Relaxed structures: Rb3OI

In Rb3OI, one I atom in 7 was replaced by Cl, Br or Te. All runs used one cell of 35 atoms, in which the atoms and the lattice relaxed.

Rb3OI (Pm-3m), relaxed in r2SCAN (our DFT code):
{"group": "Pm-3m", "cell": {"a": 5.576}, "sites": [["I", "1a", 0, 0, 0], ["O", "1b", 0.5, 0.5, 0.5], ["Rb", "3c", 0, 0.5, 0.5]]}

Rb3OI (Pm-3m), relaxed in PBEsol (our DFT code):
{"group": "Pm-3m", "cell": {"a": 5.526}, "sites": [["I", "1a", 0, 0, 0], ["O", "1b", 0.5, 0.5, 0.5], ["Rb", "3c", 0, 0.5, 0.5]]}

Rb3OI (Pm-3m), relaxed in r2SCAN+D4 (our DFT code):
{"group": "Pm-3m", "cell": {"a": 5.555}, "sites": [["I", "1a", 0, 0, 0], ["O", "1b", 0.5, 0.5, 0.5], ["Rb", "3c", 0, 0.5, 0.5]]}

Rb3OI (Pm-3m), relaxed in BLYP (SIESTA):
{"group": "Pm-3m", "cell": {"a": 5.766}, "sites": [["I", "1a", 0, 0, 0], ["O", "1b", 0.5, 0.5, 0.5], ["Rb", "3c", 0, 0.5, 0.5]]}

Cl substituting for I in Rb3OI (Pm-3m), 1 in 7, relaxed in r2SCAN (our DFT code):
{"group": "R-3", "cell": {"a": 20.784, "c": 9.622}, "sites": [["Cl", "3a", 0, 0, 0], ["I", "18f", 0.0477, 0.2378, 0.6663], ["O", "3b", 0, 0, 0.5], ["O", "18f", 0.0475, 0.2374, 0.1663], ["Rb", "9e", 0, 0.5, 0], ["Rb", "18f", 0.0234, 0.117, 0.3284], ["Rb", "18f", 0.0237, 0.6186, 0.3341], ["Rb", "18f", 0.07, 0.8599, 0.0002]]}

Cl substituting for I in Rb3OI (Pm-3m), 1 in 7, relaxed in PBEsol (our DFT code):
{"group": "R-3", "cell": {"a": 20.603, "c": 9.539}, "sites": [["Cl", "3a", 0, 0, 0], ["I", "18f", 0.0477, 0.2377, 0.6667], ["O", "3b", 0, 0, 0.5], ["O", "18f", 0.0475, 0.2375, 0.1663], ["Rb", "9e", 0, 0.5, 0], ["Rb", "18f", 0.0235, 0.1173, 0.3291], ["Rb", "18f", 0.0237, 0.6186, 0.3342], ["Rb", "18f", 0.0701, 0.8596, 0.0002]]}

Cl substituting for I in Rb3OI (Pm-3m), 1 in 7, relaxed in r2SCAN+D4 (our DFT code):
{"group": "R-3", "cell": {"a": 20.706, "c": 9.586}, "sites": [["Cl", "3a", 0, 0, 0], ["I", "18f", 0.0478, 0.2378, 0.6663], ["O", "3b", 0, 0, 0.5], ["O", "18f", 0.0475, 0.2374, 0.1663], ["Rb", "9e", 0, 0.5, 0], ["Rb", "18f", 0.0235, 0.117, 0.3282], ["Rb", "18f", 0.0237, 0.6187, 0.3341], ["Rb", "18f", 0.07, 0.86, 0.0001]]}

Br substituting for I in Rb3OI (Pm-3m), 1 in 7, relaxed in r2SCAN (our DFT code):
{"group": "R-3", "cell": {"a": 20.812, "c": 9.635}, "sites": [["Br", "3a", 0, 0, 0], ["I", "18f", 0.0477, 0.2379, 0.6665], ["O", "3b", 0, 0, 0.5], ["O", "18f", 0.0475, 0.2377, 0.1664], ["Rb", "9e", 0, 0.5, 0], ["Rb", "18f", 0.0236, 0.1177, 0.33], ["Rb", "18f", 0.0237, 0.6188, 0.3338], ["Rb", "18f", 0.0705, 0.8589, 0.0001]]}

Br substituting for I in Rb3OI (Pm-3m), 1 in 7, relaxed in PBEsol (our DFT code):
{"group": "R-3", "cell": {"a": 20.629, "c": 9.55}, "sites": [["Br", "3a", 0, 0, 0], ["I", "18f", 0.0477, 0.2379, 0.6666], ["O", "3b", 0, 0, 0.5], ["O", "18f", 0.0475, 0.2377, 0.1664], ["Rb", "9e", 0, 0.5, 0], ["Rb", "18f", 0.0237, 0.1179, 0.3305], ["Rb", "18f", 0.0237, 0.6187, 0.3339], ["Rb", "18f", 0.0706, 0.8587, 0.0001]]}

Br substituting for I in Rb3OI (Pm-3m), 1 in 7, relaxed in r2SCAN+D4 (our DFT code):
{"group": "R-3", "cell": {"a": 20.734, "c": 9.598}, "sites": [["Br", "3a", 0, 0, 0], ["I", "18f", 0.0477, 0.2379, 0.6664], ["O", "3b", 0, 0, 0.5], ["O", "18f", 0.0475, 0.2377, 0.1664], ["Rb", "9e", 0, 0.5, 0], ["Rb", "18f", 0.0236, 0.1177, 0.3299], ["Rb", "18f", 0.0237, 0.6188, 0.3338], ["Rb", "18f", 0.0705, 0.8589, 0.0001]]}

Br substituting for I in Rb3OI (Pm-3m), 1 in 7, relaxed in BLYP (SIESTA):
{"group": "R-3", "cell": {"a": 21.524, "c": 9.963}, "sites": [["Br", "3a", 0, 0, 0], ["I", "18f", 0.0476, 0.2378, 0.6669], ["O", "3b", 0, 0, 0.5], ["O", "18f", 0.0475, 0.2376, 0.1663], ["Rb", "9e", 0, 0.5, 0], ["Rb", "18f", 0.0236, 0.118, 0.3308], ["Rb", "18f", 0.0237, 0.6186, 0.3343], ["Rb", "18f", 0.0706, 0.8586, 0.0002]]}

Te substituting for I in Rb3OI (Pm-3m), 1 in 7, spin-polarized, relaxed in r2SCAN (our DFT code):
{"group": "R-3", "cell": {"a": 20.827, "c": 9.644}, "sites": [["I", "18f", 0.0479, 0.2394, 0.6645], ["O", "3b", 0, 0, 0.5], ["O", "18f", 0.0478, 0.2396, 0.1676], ["Rb", "9e", 0, 0.5, 0], ["Rb", "18f", 0.0231, 0.1158, 0.3244], ["Rb", "18f", 0.0235, 0.6179, 0.3354], ["Rb", "18f", 0.0691, 0.8613, 0.0006], ["Te", "3a", 0, 0, 0]]}

Te substituting for I in Rb3OI (Pm-3m), 1 in 7, spin-polarized, relaxed in PBEsol (our DFT code):
{"group": "R-3", "cell": {"a": 20.626, "c": 9.547}, "sites": [["I", "18f", 0.0478, 0.2395, 0.6645], ["O", "3b", 0, 0, 0.5], ["O", "18f", 0.048, 0.2397, 0.1671], ["Rb", "9e", 0, 0.5, 0], ["Rb", "18f", 0.023, 0.1156, 0.3249], ["Rb", "18f", 0.0236, 0.6179, 0.3359], ["Rb", "18f", 0.0688, 0.8614, 0.0009], ["Te", "3a", 0, 0, 0]]}

Te substituting for I in Rb3OI (Pm-3m), 1 in 7, spin-polarized, relaxed in r2SCAN+D4 (our DFT code):
{"group": "R-3", "cell": {"a": 20.748, "c": 9.609}, "sites": [["I", "18f", 0.0479, 0.2394, 0.6643], ["O", "3b", 0, 0, 0.5], ["O", "18f", 0.0477, 0.2396, 0.1678], ["Rb", "9e", 0, 0.5, 0], ["Rb", "18f", 0.0231, 0.1159, 0.3244], ["Rb", "18f", 0.0234, 0.6179, 0.3354], ["Rb", "18f", 0.0692, 0.8612, 0.0007], ["Te", "3a", 0, 0, 0]]}
